Crystal record: CuZnSi2O6 (R3)

This crystal was built from CdZnSn2O6 (R3; itself made from CdSnO3 by substitution) by replacing Sn by Si, then replacing Cd by Cu.

How was it computed?
The geometry is from PBEsol (VASP, 520 eV cutoff) under symmetry constraints. Values from the machine-learned potential SevenNet-l3i5 follow a separate relaxation.

Computing times, on virtual CPUs of a shared server
Method | k-points | One run
PBEsol (VASP) | 8×8×8 | 3.4 min on 2 CPUs
SevenNet-l3i5 | n/a | 1.1 s on 1 CPU
One run is the wall time to compute the 10-atom cell from scratch, at fixed geometry with those k-points, plus any analysis of its bands, orbitals and charges, which differs between methods.

A machine-learned potential finds that this structure, once disturbed, distorts and gains at least 10 meV per atom. The density of states is a broadened average over interpolated bands, and can be 20% or more from the value at the Fermi level itself. PBEsol often misses the gap of magnetic compounds like this one. Bulk CuZnSi2O6 was computed with parallel spins. At its relaxed geometry under PBEsol, one antiparallel start ends about 40 meV per magnetic atom higher, and no other order was tried.

Where are the atoms?
The crystal is trigonal (R3). Its primitive cell in extended XYZ format, in Å:
10
Lattice="4.5852 2.3755 1.3715 4.5852 -2.3755 1.3715 4.5852 0 -2.743" pbc="T T T"
O 5.895 0.924 -1.518
O 7.877 -0.859 -1.572
O 7.877 1.791 0.042
O 5.895 -1.776 -0.041
O 5.895 0.852 1.559
O 7.877 -0.932 1.53
Zn 8.721 0 0
Cu 4.984 0 0
Si 2.199 0 0
Si 11.556 0 0

What is known of its stability?
At 0 K, SevenNet-l3i5 finds no imaginary vibration in a supercell of 80 atoms.

What does the calculation predict?
Formation energy (eV/atom): PBEsol gives −2.047, SevenNet-l3i5 gives −1.905
Spin moment per atom (μB): PBEsol gives 0.10
Volume per atom (Å³): PBEsol gives 8.96, SevenNet-l3i5 gives 9.22
Bulk modulus (GPa): SevenNet-l3i5 gives 177
Density of states at E_F (states/eV per atom): PBEsol gives 0.34

It has no band gap in PBEsol, and the states at the Fermi level are mainly Cu d and O p.